Crystal record: BaMg2Zn (R3m)

This crystal was derived from BaMg2Au (R3m) by replacing Au by Zn.

The geometry is from r2SCAN (our DFT code, 500 eV cutoff) under symmetry constraints. Values from PBEsol (our DFT code) follow a separate relaxation.

Computing times, on virtual CPUs of a shared Intel Xeon server
Method | k-points | One run
r2SCAN (our DFT code) | 10×10×10 | 3 min on 1 CPU
PBEsol (our DFT code) | 10×10×10 | 1.7 min on 1 CPU
MS-PBEl (VASP) | 10×10×10 | not given
SCAN (VASP) | 10×10×10 | not given
HSE06 (our DFT code) | 8×8×8 | 52 s on 6 CPUs
One run is the wall time to compute the 4-atom cell from scratch, at fixed geometry with those k-points, plus any analysis of its bands, orbitals and charges, which differs between methods.

The plasma energy is the unscreened one, from the bands' slopes on the Fermi surface, which was sampled on a fine grid of its own, and not on the k-mesh. It is not the plasmon's energy, which is shifted by transitions between bands. Among metals that have been measured, Drude fits to optical data mostly come within 10% of such values for simple and noble metals. They are up to about 40% lower for transition metals and their compounds, and lower still for strongly correlated ones. The mean over directions is a root mean square, and can be far from the value in any one direction: here the values in the basal plane and along c differ by a factor of up to 1.7. The resistivity is only the part that phonons cause in a perfect, ordered crystal, by the Boltzmann equation with harmonic phonons and no thermal expansion. In tests, half of 74 compounds measured 1.1 to 2 times r2SCAN's value, or 1.2 to 2.1 times PBEsol's, in part from their defects. A quarter measured more, carbides often several times as much, and a few about a third less than was computed. The mean over directions is the inverse of the mean conductivity, and is near a polycrystal's value.

{"space_group": "R3m (No. 160, hexagonal axes)", "abc_angstrom": [4.853, 4.853, 18.453], "angles": [90, 90, 120], "sites": [["Mg", "3a", 0, 0, 0.8062], ["Mg", "3a", 0, 0, 0.5202], ["Ba", "3a", 0, 0, 0.0002], ["Zn", "3a", 0, 0, 0.1909]]}

Method | Formation energy (eV/atom) | Volume per atom (Å³) | Resistivity from phonons at 300 K (mean over directions), in μΩ cm | Drude plasma energy (mean over directions), in eV
r2SCAN | −0.070 | 31.37 | 50.8 | 3.77
PBEsol | −0.046 | 29.84 | 63.2 | 3.70

It has no band gap in r2SCAN. It has none in HSE06 either.

At 0 K, r2SCAN finds no imaginary vibration in a supercell of 256 atoms.